Crystal record: Fe3NiO (Pm-3m)

Fe3NiO was modelled from Fe3NiN (Pm-3m) by replacing N by O.

PBEsol: plane-wave DFT (Quantum ESPRESSO), gave the structure
r2SCAN: meta-GGA DFT (VASP), at the PBEsol geometry
LDA: plane-wave DFT (VASP), relaxed for itself

Computing times, on virtual CPUs of a shared server
Method | k-points | One run
PBEsol (Quantum ESPRESSO) | 10×10×10 | 1.7 min on 6 CPUs
LDA (VASP) | 10×10×10 | not given
r2SCAN (VASP) | 10×10×10 | not given
One run is the wall time to compute the 5-atom cell from scratch, at fixed geometry with those k-points, plus any analysis of its bands, orbitals and charges, which differs between methods.

A machine-learned potential finds that this structure, once disturbed, distorts and gains at least 149 meV per atom. The density of states is a broadened average over interpolated bands, and can be 20% or more from the value at the Fermi level itself. The spins were started parallel, and another order may lie lower.

data_Fe3NiO
_symmetry_space_group_name_H-M 'Pm-3m'
_symmetry_Int_Tables_number 221
_cell_length_a 3.736
_cell_length_b 3.736
_cell_length_c 3.736
_cell_angle_alpha 90
_cell_angle_beta 90
_cell_angle_gamma 90
loop_
_atom_site_label
_atom_site_fract_x
_atom_site_fract_y
_atom_site_fract_z
O1 0.5 0.5 0.5
Fe1 0 0.5 0.5
Ni1 0 0 0

Method | Formation energy (eV/atom) | Spin moment per atom (μB) | Volume per atom (Å³) | Density of states at E_F (states/eV per atom)
PBEsol | −0.208 | 1.56 | 10.43 | 0.89
r2SCAN | n/a | 1.62 | n/a | 0.77
LDA | −0.301 | 1.45 | 10.08 | 1.25

It has no band gap in PBEsol, and the states at the Fermi level are mainly Fe d and Ni d.